Relaxed structures: Hf3Se5S

Sheets with different numbers of (0001) layers were taken from layered Hf3Se5S, stacked as in the bulk. Each sheet stands free in vacuum, and its atoms and in-plane lattice relaxed.

Hf3Se5S (P31m), relaxed in rev-vdW-DF2 (Quantum ESPRESSO):
{"group": "P31m", "cell": {"a": 6.453, "c": 6.17}, "sites": [["Hf", "3c", 0, 0.3299, 0.9958], ["S", "1a", 0, 0, 0.769], ["Se", "2b", "1/3", "2/3", 0.7397], ["Se", "3c", 0, 0.6647, 0.2547]]}

A sheet of Hf3Se5S (P31m), 1 layer, relaxed in r2SCAN+D3(BJ) (VASP):
9
Lattice="6.4595 0 0 -3.2297 5.5941 0 0 0 16.1783" pbc="T T F"
Se 2.153 0 6.522
Se 2.153 3.729 6.522
S -1.077 1.865 6.713
Hf -0.011 0.019 8.081
Hf 3.251 1.865 8.081
Hf -0.011 3.711 8.081
Se 1.093 1.865 9.652
Se -2.161 3.744 9.652
Se 1.068 5.58 9.652

A sheet of Hf3Se5S (P31m), 1 layer, relaxed in rev-vdW-DF2 (Quantum ESPRESSO):
9
Lattice="6.4638 0 0 -3.2319 5.5978 0 0 0 16.1783" pbc="T T F"
Se 2.155 0 6.5
Se 2.155 3.732 6.5
S -1.077 1.866 6.696
Hf -0.01 0.018 8.08
Hf 3.253 1.866 8.08
Hf -0.01 3.714 8.08
Se 1.094 1.866 9.674
Se -2.163 3.746 9.674
Se 1.069 5.584 9.674

A sheet of Hf3Se5S (P31m), 2 layers, relaxed in r2SCAN+D3(BJ) (VASP):
18
Lattice="6.4528 0 0 -3.2264 5.5883 0 0 0 22.3483" pbc="T T F"
Se 2.151 0 6.508
Se 2.151 3.726 6.508
S -1.075 1.863 6.699
Hf -0.011 0.018 8.069
Hf 3.248 1.863 8.069
Hf -0.011 3.707 8.069
Se 1.089 1.863 9.639
Se -2.158 3.737 9.639
Se 1.069 5.576 9.639
Se 2.151 0 12.709
Se 2.151 3.726 12.709
S -1.075 1.863 12.887
Hf -0.012 0.02 14.264
Hf 3.25 1.863 14.264
Hf -0.012 3.705 14.264
Se 1.091 1.863 15.836
Se -2.159 3.739 15.836
Se 1.068 5.575 15.836

A sheet of Hf3Se5S (P31m), 2 layers, relaxed in rev-vdW-DF2 (Quantum ESPRESSO):
18
Lattice="6.458 0 0 -3.229 5.5928 0 0 0 22.3483" pbc="T T F"
Se 2.153 0 6.491
Se 2.153 3.729 6.491
S -1.076 1.864 6.687
Hf -0.01 0.017 8.074
Hf 3.249 1.864 8.074
Hf -0.01 3.711 8.074
Se 1.089 1.864 9.67
Se -2.159 3.74 9.67
Se 1.07 5.582 9.67
Se 2.153 0 12.678
Se 2.153 3.729 12.678
S -1.076 1.864 12.86
Hf -0.011 0.019 14.257
Hf 3.251 1.864 14.257
Hf -0.011 3.709 14.257
Se 1.092 1.864 15.853
Se -2.161 3.742 15.853
Se 1.068 5.579 15.853
